Trigonal Cs3P2Cl9 from first principles

This crystal was modelled from Cs3Sb2Cl9 (P321) by replacing Sb by P.

How was it computed?
Structure relaxed by PBEsol in the program VASP. Also run on that structure: the hybrid HSE06@PBE (GPAW) and LAK (VASP). Relaxed separately: the machine-learned potential PET-OMat-S.

Computing times, on virtual CPUs of a shared Intel Xeon server
Method | k-points | One run
PBEsol (VASP) | 4×4×3 | not given
LAK (VASP) | 4×4×3 | not given
HSE06@PBE (GPAW) | 2×2×2 | 63 s on 4 CPUs
PET-OMat-S | n/a | under 1 s on 1 CPU
One run is the wall time to compute the 14-atom cell from scratch, at fixed geometry with those k-points, plus any analysis of its bands, orbitals and charges, which differs between methods.

The formation energy's elemental references include orthorhombic P.

Where are the atoms?
The crystal is trigonal (P-3m1). Its primitive cell in POSCAR format:
Cs3P2Cl9
1.0
7.2758 0 0
-3.6379 6.3011 0
0 0 8.7669
Cl P Cs
9 2 3
Direct
0.5 0.5 0
0.372 0.186 0.3222
0 0.5 0
0.814 0.628 0.3222
0.186 0.814 0.6778
0.5 0 0
0.186 0.372 0.6778
0.814 0.186 0.3222
0.628 0.814 0.6778
0.3333 0.6667 0.8169
0.6667 0.3333 0.1831
0.3333 0.6667 0.3164
0.6667 0.3333 0.6836
0 0 0

P has 6 Cl at 2.22 to 2.64 Å.

What does the calculation predict?
Property | Method and value
Band gap (eV) | PBEsol gives 1.95, HSE06@PBE gives 2.74, LAK gives 2.16
Formation energy (eV/atom) | PBEsol gives −1.317, PET-OMat-S gives −1.417
Volume per atom (Å³) | PBEsol gives 28.71, PET-OMat-S gives 32.33
Mean static permittivity | PBEsol gives 21.2
Bulk modulus (GPa) | PBEsol gives 13, PET-OMat-S gives 8
Harmonic-mean hole mass (m_e) | PBEsol gives 0.92
Long-wavelength refractive index | PBEsol gives 2.01
Shear modulus (GPa) | PBEsol gives 8, PET-OMat-S gives 5

In PBEsol the gap is indirect; the valence edge is mainly Cl p and P s; the conduction edge is mainly P p and Cl p.

What is known of its stability?
At 0 K, PBEsol finds no imaginary vibration at the zone centre.